Relaxed structures: Ag4PdNiSn2

Shear strain was applied to Ag4PdNiSn2 between [001] and [110]. The strain is the decrease of the right angle between them, in hundredths of a radian. Only the atoms relaxed in the strained cells.

Ag4PdNiSn2 (P-4m2), relaxed in PBEsol (VASP):
{"group": "P-4m2", "cell": {"a": 4.269, "c": 7.359}, "sites": [["Ag", "1c", 0.5, 0.5, 0.5], ["Ag", "1d", 0, 0, 0.5], ["Ag", "2g", 0, 0.5, 0.7598], ["Ni", "1a", 0, 0, 0], ["Pd", "1b", 0.5, 0.5, 0], ["Sn", "2g", 0, 0.5, 0.2196]]}

Ag4PdNiSn2 (P-4m2), +1.5% shear strain between [001] and [110], relaxed in PBEsol (VASP):
{"group": "C2", "cell": {"a": 6.041, "b": 6.041, "c": 7.351, "beta": 90.86}, "sites": [["Ag", "2b", 0, 0.5012, 0.5], ["Ag", "2b", 0, 0.9988, 0.5], ["Ag", "4c", 0.2486, 0.2505, 0.7597], ["Ni", "2a", 0, 0.0003, 0], ["Pd", "2a", 0, 0.4998, 0], ["Sn", "4c", 0.2485, 0.7495, 0.7804]]}

Ag4PdNiSn2 (P-4m2), +3% shear strain between [001] and [110], relaxed in PBEsol (VASP):
{"group": "C2", "cell": {"a": 6.042, "b": 6.041, "c": 7.351, "beta": 91.72}, "sites": [["Ag", "2a", 0, 0.2477, 0], ["Ag", "2a", 0, 0.7523, 0], ["Ag", "4c", 0.2471, 0.5009, 0.2598], ["Ni", "2b", 0, 0.2506, 0.5], ["Pd", "2b", 0, 0.7496, 0.5], ["Sn", "4c", 0.2469, 0.999, 0.2806]]}

Ag4PdNiSn2 (P-4m2), +4.5% shear strain between [001] and [110], relaxed in PBEsol (VASP):
{"group": "C2", "cell": {"a": 6.042, "b": 6.041, "c": 7.352, "beta": 92.58}, "sites": [["Ag", "2a", 0, 0.2467, 0], ["Ag", "2a", 0, 0.7534, 0], ["Ag", "4c", 0.2457, 0.5014, 0.2599], ["Ni", "2b", 0, 0.2508, 0.5], ["Pd", "2b", 0, 0.7493, 0.5], ["Sn", "4c", 0.2452, 0.9985, 0.2808]]}
